Relaxed structures: ZrSeTe

One point defect at a time was put into ZrSeTe: Se vacancy; H interstitial. The perfect cell has 27 atoms. Its lattice was held, and the atoms relaxed.

A neutral Se vacancy in ZrSeTe (P3m1), 27-atom cell, relaxed in r2SCAN+D3(BJ) (VASP):
{"group": "R3m", "cell": {"a": 11.659, "c": 19.439}, "sites": [["Se", "3a", 0, 0, 0.306], ["Se", "3a", 0, 0, 0.9743], ["Se", "18c", 0.0024, 0.3383, 0.3055], ["Te", "9b", 0.2087, 0.1044, 0.7954], ["Te", "9b", 0.2176, 0.1088, 0.4705], ["Te", "9b", 0.2221, 0.4442, 0.8015], ["Zr", "9b", 0.081, 0.5405, 0.2193], ["Zr", "9b", 0.1106, 0.5553, 0.5652], ["Zr", "9b", 0.1111, 0.2221, 0.2295]]}

A neutral Se vacancy in ZrSeTe (P3m1), 27-atom cell, relaxed in LDA (CP2K):
{"group": "R3m", "cell": {"a": 11.352, "c": 19.066}, "sites": [["Se", "3a", 0, 0, 0.308], ["Se", "3a", 0, 0, 0.9772], ["Se", "18c", 0.0024, 0.3308, 0.6415], ["Te", "9b", 0.2107, 0.1054, 0.7941], ["Te", "9b", 0.2184, 0.1092, 0.4668], ["Te", "9b", 0.2219, 0.4438, 0.7988], ["Zr", "9b", 0.0853, 0.5427, 0.2205], ["Zr", "9b", 0.1106, 0.5553, 0.8958], ["Zr", "9b", 0.1108, 0.5554, 0.5652]]}

A neutral H interstitial in ZrSeTe (P3m1), 27-atom cell, relaxed in r2SCAN+D3(BJ) (VASP):
{"group": "R3m", "cell": {"a": 11.659, "c": 19.439}, "sites": [["H", "3a", 0, 0, 0.4838], ["Se", "9b", 0.0951, 0.5476, 0.2036], ["Se", "9b", 0.1054, 0.5527, 0.8643], ["Se", "9b", 0.1107, 0.2215, 0.8641], ["Te", "3a", 0, 0, 0.0281], ["Te", "3a", 0, 0, 0.3509], ["Te", "3a", 0, 0, 0.6914], ["Te", "18c", 0.0056, 0.3358, 0.0289], ["Zr", "9b", 0.2012, 0.1006, 0.4606], ["Zr", "9b", 0.2214, 0.1107, 0.7874], ["Zr", "9b", 0.2222, 0.1111, 0.1249]]}

A neutral H interstitial in ZrSeTe (P3m1), 27-atom cell, relaxed in PBE+D3(BJ) (VASP):
{"group": "R3m", "cell": {"a": 11.402, "c": 19.033}, "sites": [["H", "3a", 0, 0, 0.4709], ["Se", "9b", 0.0965, 0.5482, 0.1961], ["Se", "9b", 0.1061, 0.553, 0.8566], ["Se", "9b", 0.1108, 0.5554, 0.5238], ["Te", "3a", 0, 0, 0.0114], ["Te", "3a", 0, 0, 0.3354], ["Te", "3a", 0, 0, 0.6766], ["Te", "18c", 0.0047, 0.3359, 0.0126], ["Zr", "9b", 0.2038, 0.1019, 0.4477], ["Zr", "9b", 0.2216, 0.1108, 0.7766], ["Zr", "9b", 0.2222, 0.1111, 0.1122]]}

A neutral H interstitial in ZrSeTe (P3m1), 27-atom cell, relaxed in LDA (CP2K):
{"group": "R3m", "cell": {"a": 11.352, "c": 19.066}, "sites": [["H", "3a", 0, 0, 0.4829], ["Se", "9b", 0.0968, 0.5484, 0.2062], ["Se", "9b", 0.1058, 0.5529, 0.8668], ["Se", "9b", 0.111, 0.5555, 0.5339], ["Te", "3a", 0, 0, 0.0252], ["Te", "3a", 0, 0, 0.3485], ["Te", "3a", 0, 0, 0.6902], ["Te", "18c", 0.0046, 0.3358, 0.0262], ["Zr", "9b", 0.2031, 0.1015, 0.4596], ["Zr", "9b", 0.2215, 0.1108, 0.7886], ["Zr", "9b", 0.2221, 0.111, 0.1244]]}
